Relaxed structures: TaMoS4

In TaMoS4, one S atom in 16 (next to 3 Ta) was replaced by N, Cl or As. All runs used one cell of 24 atoms, in which the atoms and the lattice relaxed.

N substituting for S (next to 3 Ta) in TaMoS4 (P-6m2), 1 in 16, relaxed in PBE+D3(BJ) (VASP):
{"group": "P3m1", "cell": {"a": 6.421, "c": 12.034}, "sites": [["Mo", "1a", 0, 0, 0.502], ["Mo", "3d", 0.0001, 0.5001, 0.5014], ["N", "1a", 0, 0, 0.0836], ["S", "1a", 0, 0, 0.8587], ["S", "1c", "2/3", "1/3", 0.3733], ["S", "1c", "2/3", "1/3", 0.6297], ["S", "3d", 0.0025, 0.5013, 0.8713], ["S", "3d", 0.1663, 0.3325, 0.3732], ["S", "3d", 0.1671, 0.3341, 0.6296], ["S", "3d", 0.5005, 0.001, 0.1362], ["Ta", "1c", "2/3", "1/3", 0.0012], ["Ta", "3d", 0.1606, 0.3212, 0.0055]]}

Cl substituting for S (next to 3 Ta) in TaMoS4 (P-6m2), 1 in 16, relaxed in PBE+D3(BJ) (VASP):
{"group": "P3m1", "cell": {"a": 6.447, "c": 12.078}, "sites": [["Cl", "1a", 0, 0, 0.1329], ["Mo", "1a", 0, 0, 0.5009], ["Mo", "3d", 0.5001, 0.0001, 0.5011], ["S", "1a", 0, 0, 0.874], ["S", "1c", "2/3", "1/3", 0.3735], ["S", "1c", "2/3", "1/3", 0.6285], ["S", "3d", 0.1665, 0.333, 0.6285], ["S", "3d", 0.1669, 0.3338, 0.3736], ["S", "3d", 0.5004, 0.0007, 0.865], ["S", "3d", 0.501, 0.002, 0.1316], ["Ta", "1c", "2/3", "1/3", 0.9979], ["Ta", "3d", 0.1741, 0.3481, 0.9977]]}

As substituting for S (next to 3 Ta) in TaMoS4 (P-6m2), 1 in 16, relaxed in PBE+D3(BJ) (VASP):
{"group": "P3m1", "cell": {"a": 6.438, "c": 12.114}, "sites": [["As", "1a", 0, 0, 0.1538], ["Mo", "1a", 0, 0, 0.5009], ["Mo", "3d", 0.5001, 0.0002, 0.5006], ["S", "1a", 0, 0, 0.8635], ["S", "1c", "2/3", "1/3", 0.3731], ["S", "1c", "2/3", "1/3", 0.6277], ["S", "3d", 0.0006, 0.5003, 0.1292], ["S", "3d", 0.0022, 0.5011, 0.8664], ["S", "3d", 0.1664, 0.3329, 0.3735], ["S", "3d", 0.1668, 0.3336, 0.6278], ["Ta", "1c", "2/3", "1/3", 0.9993], ["Ta", "3d", 0.1636, 0.3272, 0.9964]]}
